Computed properties of Na3SbO4 (P4122)

This crystal was built from Ag3SbO4 (P4122) by replacing Ag by Na.

Method
The geometry is from HSE06 (our DFT code, 420 eV cutoff) under symmetry constraints. Single-point runs followed with G0W0@r2SCAN (VASP). Values from r2SCAN (our DFT code) and the machine-learned potential SevenNet-0 follow a separate relaxation.

Computing times, on virtual CPUs of a shared AMD EPYC server
Method | k-points | One run
HSE06 (our DFT code) | 3×3×3 | 76 s on 4 CPUs
r2SCAN (our DFT code) | 3×3×3 | 80 s on 1 CPU
SCAN (VASP) | 3×3×3 | not given
MN15-L (VASP) | 3×3×3 | not given
HISS (our DFT code) | 3×3×3 | 2.4 min on 4 CPUs
G0W0@r2SCAN (VASP) | 2×2×1 | not given
evGW0@PBEsol (VASP) | 2×2×1 | not given
SevenNet-0 | n/a | under 1 s on 1 CPU
One run is the wall time to compute the 32-atom cell from scratch, at fixed geometry with those k-points, plus any analysis of its bands, orbitals and charges, which differs between methods. Semilocal runs correct the energies, forces and stresses of HISS (our DFT code) for a coarse k-mesh, and a single run's time leaves them out.

The G0W0@r2SCAN gap is rough, as its basis and k-mesh aren't fully converged. Spin-orbit coupling is left out of the properties listed below, though the crystal holds Sb.

Properties
Property | HSE06 | G0W0@r2SCAN | r2SCAN | SevenNet-0
Band gap (eV) | 4.14 | 4.83 | 3.02 | n/a
Formation energy (eV/atom) | −1.665 | n/a | −1.826 | −1.688
Volume per atom (Å³) | 12.21 | n/a | 12.12 | 12.75
Bulk modulus (GPa) | n/a | n/a | n/a | 66
Harmonic-mean electron mass (m_e) | 0.390 | n/a | 0.401 | n/a

In HSE06 the gap is direct. The self-consistent evGW0@PBEsol in the program VASP gives a band gap of 4.96 eV.

Experiment
A sample of this composition has been made, with a cell that fits P2/c (Schwedes et al., 1972).

Stability
At 0 K, SevenNet-0 finds no imaginary vibration at the zone centre.

Structure
The crystal is tetragonal, P4122 (No. 91), with a = 6.542 Å, c = 9.130 Å. Its sites are O 8d (0.285, 0.054, 0.012), 8d (0.512, 0.288, 0.223); Na 4a (0, 0.261, 0), 4a (0, 0.781, 0), 4b (1/2, 0.773, 0); Sb 4b (1/2, 0.256, 0). Sb has 6 O at 1.93 to 2.07 Å.